Relaxed structures: Ga2AlPAs2

In Ga2AlPAs2, every Al atom was replaced by In or Sb. Each began in the structure of Ga2AlPAs2, and the atoms and the lattice relaxed within its symmetry.

Ga2SbPAs2 (I-4m2), held on the lattice of Ga2AlPAs2, relaxed in PBEsol (VASP):
{"group": "I-4m2", "cell": {"a": 3.954, "c": 16.783}, "sites": [["As", "4f", 0, 0.5, 0.1053], ["Ga", "4e", 0, 0, 0.1819], ["P", "2d", 0, 0.5, 0.75], ["Sb", "2b", 0, 0, 0.5]]}
